Relaxed structures: Ga4As3P

In Ga4As3P, one P atom in 4 was replaced by Si or Sb. All runs used one cell of 32 atoms, in which the atoms and the lattice relaxed.

Si substituting for P in Ga4As3P (P-43m), 1 in 4, relaxed in PBEsol (VASP):
{"group": "I-43m", "cell": {"a": 11.225}, "sites": [["As", "24g", 0.0011, 0.2507, 0.7493], ["Ga", "8c", 0.1226, 0.1226, 0.8774], ["Ga", "24g", 0.122, 0.122, 0.3768], ["P", "6b", 0, 0, 0.5], ["Si", "2a", 0, 0, 0]]}
